Relaxed structures: AgAuCuSn

Biaxial strain was applied to AgAuCuSn in the (0001) plane. Positive strain is tensile. The atoms and the rest of the lattice relaxed, so that the only stress is the imposed one.

AgAuCuSn (P3m1), relaxed in r2SCAN (VASP):
{"group": "P3m1", "cell": {"a": 4.222, "c": 5.102}, "sites": [["Ag", "1c", "2/3", "1/3", 0.2921], ["Au", "1b", "1/3", "2/3", 0.003], ["Cu", "1b", "1/3", "2/3", 0.4997], ["Sn", "1a", 0, 0, 0.7053]]}

AgAuCuSn (P3m1), -1% biaxial strain in the (0001) plane, relaxed in r2SCAN (VASP):
{"group": "P3m1", "cell": {"a": 4.18, "c": 5.146}, "sites": [["Ag", "1c", "2/3", "1/3", 0.2914], ["Au", "1b", "1/3", "2/3", 0.0029], ["Cu", "1b", "1/3", "2/3", 0.499], ["Sn", "1a", 0, 0, 0.7067]]}

AgAuCuSn (P3m1), -1% biaxial strain in the (0001) plane, relaxed in PBEsol (VASP):
{"group": "P3m1", "cell": {"a": 4.136, "c": 5.116}, "sites": [["Ag", "1c", "2/3", "1/3", 0.2898], ["Au", "1b", "1/3", "2/3", 0.003], ["Cu", "1b", "1/3", "2/3", 0.4983], ["Sn", "1a", 0, 0, 0.7089]]}

AgAuCuSn (P3m1), -2% biaxial strain in the (0001) plane, relaxed in r2SCAN (VASP):
{"group": "P3m1", "cell": {"a": 4.137, "c": 5.211}, "sites": [["Ag", "1c", "2/3", "1/3", 0.2902], ["Au", "1b", "1/3", "2/3", 0.0027], ["Cu", "1b", "1/3", "2/3", 0.4981], ["Sn", "1a", 0, 0, 0.7091]]}

AgAuCuSn (P3m1), -2% biaxial strain in the (0001) plane, relaxed in PBEsol (VASP):
{"group": "P3m1", "cell": {"a": 4.095, "c": 5.181}, "sites": [["Ag", "1c", "2/3", "1/3", 0.2886], ["Au", "1b", "1/3", "2/3", 0.0031], ["Cu", "1b", "1/3", "2/3", 0.4973], ["Sn", "1a", 0, 0, 0.7109]]}

AgAuCuSn (P3m1), -3% biaxial strain in the (0001) plane, relaxed in r2SCAN (VASP):
{"group": "P3m1", "cell": {"a": 4.095, "c": 5.303}, "sites": [["Ag", "1c", "2/3", "1/3", 0.2885], ["Au", "1b", "1/3", "2/3", 0.003], ["Cu", "1b", "1/3", "2/3", 0.4966], ["Sn", "1a", 0, 0, 0.7119]]}

AgAuCuSn (P3m1), -3% biaxial strain in the (0001) plane, relaxed in PBEsol (VASP):
{"group": "P3m1", "cell": {"a": 4.053, "c": 5.27}, "sites": [["Ag", "1c", "2/3", "1/3", 0.287], ["Au", "1b", "1/3", "2/3", 0.0035], ["Cu", "1b", "1/3", "2/3", 0.4961], ["Sn", "1a", 0, 0, 0.7134]]}

AgAuCuSn (P3m1), -3% biaxial strain in the (0001) plane, other dimensions held, relaxed in r2SCAN (VASP):
{"group": "P3m1", "cell": {"a": 4.095, "c": 5.102}, "sites": [["Ag", "1c", "2/3", "1/3", 0.2909], ["Au", "1b", "1/3", "2/3", 0.0026], ["Cu", "1b", "1/3", "2/3", 0.4983], ["Sn", "1a", 0, 0, 0.7082]]}

AgAuCuSn (P3m1), -3% biaxial strain in the (0001) plane, other dimensions held, relaxed in PBEsol (VASP):
{"group": "P3m1", "cell": {"a": 4.053, "c": 5.071}, "sites": [["Ag", "1c", "2/3", "1/3", 0.2895], ["Au", "1b", "1/3", "2/3", 0.0029], ["Cu", "1b", "1/3", "2/3", 0.4979], ["Sn", "1a", 0, 0, 0.7098]]}
